Relaxed structures: ScNbO4

In ScNbO4 at 8 GPa, every Sc atom was replaced by Al, Ti, La or Lu. Each began in the structure of ScNbO4, and the atoms and the lattice relaxed at 8 GPa within its symmetry.

ScNbO4 (P-4m2), at 8 GPa, relaxed in PBE (VASP):
{"group": "P-4m2", "cell": {"a": 3.48, "c": 5.141}, "sites": [["Nb", "1c", 0.5, 0.5, 0.5], ["O", "2g", 0, 0.5, 0.3198], ["O", "2g", 0, 0.5, 0.7918], ["Sc", "1a", 0, 0, 0]]}

ScNbO4 (P-4m2), at 8 GPa, relaxed in PBEsol (Quantum ESPRESSO):
{"group": "P-4m2", "cell": {"a": 3.447, "c": 5.05}, "sites": [["Nb", "1c", 0.5, 0.5, 0.5], ["O", "2g", 0, 0.5, 0.3134], ["O", "2g", 0, 0.5, 0.7881], ["Sc", "1a", 0, 0, 0]]}

ScNbO4 (P-4m2), at 8 GPa, relaxed in SCAN (VASP):
{"group": "P-4m2", "cell": {"a": 3.482, "c": 5.087}, "sites": [["Nb", "1c", 0.5, 0.5, 0.5], ["O", "2g", 0, 0.5, 0.3114], ["O", "2g", 0, 0.5, 0.7888], ["Sc", "1a", 0, 0, 0]]}

AlNbO4 (P-4m2), at 8 GPa, relaxed in PBE (VASP):
{"group": "P-4m2", "cell": {"a": 3.371, "c": 5.099}, "sites": [["Al", "1a", 0, 0, 0], ["Nb", "1c", 0.5, 0.5, 0.5], ["O", "2g", 0, 0.5, 0.3279], ["O", "2g", 0, 0.5, 0.8297]]}

TiNbO4 (P-4m2), at 8 GPa, spin-polarized, relaxed in PBE (VASP):
{"group": "P-4m2", "cell": {"a": 3.448, "c": 5.065}, "sites": [["Nb", "1c", 0.5, 0.5, 0.5], ["O", "2g", 0, 0.5, 0.3149], ["O", "2g", 0, 0.5, 0.8142], ["Ti", "1a", 0, 0, 0]]}

LaNbO4 (P-4m2), at 8 GPa, relaxed in PBE (VASP):
{"group": "P-4m2", "cell": {"a": 3.598, "c": 5.662}, "sites": [["La", "1a", 0, 0, 0], ["Nb", "1c", 0.5, 0.5, 0.5], ["O", "2g", 0, 0.5, 0.3348], ["O", "2g", 0, 0.5, 0.7538]]}

LaNbO4 (P-4m2), at 8 GPa, relaxed in PBEsol (Quantum ESPRESSO):
{"group": "P-4m2", "cell": {"a": 3.564, "c": 5.583}, "sites": [["La", "1a", 0, 0, 0], ["Nb", "1c", 0.5, 0.5, 0.5], ["O", "2g", 0, 0.5, 0.3287], ["O", "2g", 0, 0.5, 0.7484]]}

LuNbO4 (P-4m2), at 8 GPa, relaxed in PBE (VASP):
{"group": "P-4m2", "cell": {"a": 3.536, "c": 5.288}, "sites": [["Lu", "1a", 0, 0, 0], ["Nb", "1c", 0.5, 0.5, 0.5], ["O", "2g", 0, 0.5, 0.3212], ["O", "2g", 0, 0.5, 0.7739]]}

LuNbO4 (P-4m2), at 8 GPa, relaxed in SCAN (VASP):
{"group": "P-4m2", "cell": {"a": 3.531, "c": 5.216}, "sites": [["Lu", "1a", 0, 0, 0], ["Nb", "1c", 0.5, 0.5, 0.5], ["O", "2g", 0, 0.5, 0.3129], ["O", "2g", 0, 0.5, 0.7731]]}
